Tetragonal Cr2Mn3Al from first principles

The starting structure is a calculated one from the Alexandria database (agm005792003).

How was it computed?
We optimised the atoms and lattice with plane-wave r2SCAN in our DFT code, keeping the symmetry. For comparison we relaxed it with the hybrid HSE06 (our DFT code), PBEsol (our DFT code) and the machine-learned potential MACE-MPA-0.

Computing times, on virtual CPUs of a shared AMD EPYC server
Method | k-points | One run
r2SCAN (our DFT code) | 13×13×5 | 36 s on 1 CPU
r2SCAN (VASP) | 13×13×5 | not given
PBEsol (our DFT code) | 13×13×5 | 28 s on 1 CPU
revTPSS (VASP) | 13×13×5 | not given
MS-B86bl (VASP) | 13×13×5 | not given
HSE06 (our DFT code) | 11×11×4 | 29 s on 4 CPUs
HSEsol (our DFT code) | 11×11×4 | 31 s on 4 CPUs
MACE-MPA-0 | n/a | under 1 s on 1 CPU
One run is the wall time to compute the 6-atom cell from scratch, at fixed geometry with those k-points, plus any analysis of its bands, orbitals and charges, which differs between methods.

The properties listed below are for a state with no moment on Cr or Mn. The formation energy's elemental references include antiferromagnetic fcc Mn. HSE06 tends to make a metal's bands too wide and its moments too large, so a GGA is often nearer to measurement. The density of states is a broadened average over interpolated bands, and can be 20% or more from the value at the Fermi level itself.

Where are the atoms?
The crystal is tetragonal (P4/mmm). Its primitive cell in JSON:
{"lattice_angstrom": [[-2.8089, 0.0, 0.0], [0.0, -2.8089, 0.0], [0.0, 0.0, 8.53]], "species": ["Al", "Cr", "Cr", "Mn", "Mn", "Mn"], "fractional": [[0.0, 0.0, 0.5], [0.0, 0.0, 0.1688], [0.0, 0.0, 0.8312], [0.5, 0.5, 0.0], [0.5, 0.5, 0.3157], [0.5, 0.5, 0.6843]]}

What does the calculation predict?
Property | r2SCAN | HSE06 | PBEsol | MACE-MPA-0
Formation energy (eV/atom) | 0.119 | n/a | −0.160 | −0.153
Volume per atom (Å³) | 11.22 | 11.05 | 11.09 | 11.76
Bulk modulus (GPa) | n/a | 262 | 252 | 150
Density of states at E_F (states/eV per atom) | 0.49 | 0.22 | 0.70 | n/a
Shear modulus (GPa) | n/a | 178 | 138 | 108
Debye temperature from elasticity (K) | n/a | 726 | 642 | 571

It has no band gap in r2SCAN, and the states at the Fermi level are mainly Mn d and Cr d. It has none in HSE06 or HSEsol either.

What is known of its stability?
At 0 K, r2SCAN finds no imaginary vibration at the zone centre. In r2SCAN it is unstable against its elements.